Ge2AlTaO6 (Pmm2)

This crystal was modelled from Pb2AlTaO6 (Pmm2; itself made from PbTiO3 by substitution) by replacing Pb by Ge.

Our DFT code relaxed the cell in PBEsol, with our DFT code's soft PAW datasets, plane waves to 420 eV, Gaussian smearing of 0.02 eV. That geometry also served for the hybrid HSE06 (VASP). A copy was also relaxed with the machine-learned potential MACE-MPA-0.

Computing times, on virtual CPUs of a shared AMD EPYC server
Method | k-points | One run
PBEsol (our DFT code) | 7×4×7 | 35 s on 1 CPU
r2SCAN (GPAW) | 7×4×7 | not given
TASK (VASP) | 7×4×7 | not given
HSE06 (VASP) | 4×2×4 | not given
HISS (our DFT code) | 4×2×4 | 55 s on 1 CPU
MACE-MPA-0 | n/a | under 1 s on 1 CPU
One run is the wall time to compute the 10-atom cell from scratch, at fixed geometry with those k-points, plus any analysis of its bands, orbitals and charges, which differs between methods. Semilocal runs correct the energies, forces and stresses of HSE06 (VASP) and HISS (our DFT code) for a coarse k-mesh, and a single run's time leaves them out.

A machine-learned potential finds that this structure, once disturbed, distorts and gains at least 66 meV per atom. The HSE06 k-mesh is coarse, which can put its gap about 0.05 eV off.

Property | Method and value
Band gap (eV) | PBEsol gives 1.86, HSE06 gives 2.92
Formation energy (eV/atom) | PBEsol gives −2.120, MACE-MPA-0 gives −2.198
Volume per atom (Å³) | PBEsol gives 11.70, MACE-MPA-0 gives 12.27
Harmonic-mean electron mass (m_e) | PBEsol gives 0.394
Mean electronic permittivity | PBEsol gives 6.08

In PBEsol the gap is indirect; the valence edge is mainly O p and Ge s; the conduction edge is mainly Ge p.

At 0 K, PBEsol finds it unstable, with imaginary vibration at the zone centre (down to 229i cm⁻¹).

data_Ge2AlTaO6
_symmetry_space_group_name_H-M 'Pmm2'
_symmetry_Int_Tables_number 25
_cell_length_a 3.787
_cell_length_b 7.638
_cell_length_c 4.046
_cell_angle_alpha 90
_cell_angle_beta 90
_cell_angle_gamma 90
loop_
_atom_site_label
_atom_site_fract_x
_atom_site_fract_y
_atom_site_fract_z
O1 0.5 0.2591 0.5199
O2 0 0 0.5298
O3 0.5 0 0.989
O4 0 0.5 0.524
O5 0.5 0.5 0.9834
Al1 0.5 0.5 0.4292
Ta1 0.5 0 0.4389
Ge1 0 0.2965 0.8428